Computed properties of Pb5Si7 (P3m1)

This crystal was modelled from Sn5Si7 (P3m1; itself made from Si by substitution) by replacing Sn by Pb.

Structure relaxed by r2SCAN in a DFT program. Relaxed separately: PBEsol and the machine-learned potential PET-OMAD-S.

Computing times, on virtual CPUs of a shared Intel Xeon server
Method | k-points | One run
r2SCAN | 9×9×2 | 1.8 min on 1 CPU
PBEsol | 9×9×2 | 76 s on 1 CPU
HSE06 | 5×5×1 | 79 s on 2 CPUs
HISS | 5×5×1 | 92 s on 2 CPUs
PET-OMAD-S | n/a | under 1 s on 1 CPU
One run is the wall time to compute the 12-atom cell from scratch, at fixed geometry with those k-points, plus any analysis of its bands, orbitals and charges, which differs between methods.

A machine-learned potential finds that this structure, once disturbed, distorts and gains at least 18 meV per atom. The density of states is a broadened average over interpolated bands, and can be 20% or more from the value at the Fermi level itself.

The crystal is trigonal, P3m1 (No. 156), with a = 4.016 Å, c = 24.199 Å. Its sites are Si 1a (0, 0, 0.2840), 1c (2/3, 1/3, 0.4759), 1b (1/3, 2/3, 0.4463), 1c (2/3, 1/3, 0.5726), 1a (0, 0, 0.7286), 1c (2/3, 1/3, 0.9178), 1b (1/3, 2/3, 0.8888); Pb 1a (0, 0, 0.1714), 1c (2/3, 1/3, 0.0325), 1b (1/3, 2/3, 0.3350), 1a (0, 0, 0.6200), 1b (1/3, 2/3, 0.7771).

At 0 K, PBEsol finds a vibration that is very soft or unstable. In r2SCAN it is unstable against its elements.

Formation energy (eV/atom): r2SCAN gives 0.398, PBEsol gives 0.420, PET-OMAD-S gives 0.409
Volume per atom (Å³): r2SCAN gives 28.17, PBEsol gives 27.28, PET-OMAD-S gives 27.36
Density of states within 0.4 eV of E_F (states/eV per atom): r2SCAN gives 0.25, PBEsol gives 0.30
Highest phonon at Γ (cm⁻¹): PBEsol gives 446, PET-OMAD-S gives 431

It has no band gap in r2SCAN, and the states at the Fermi level are mainly Pb p and Si p.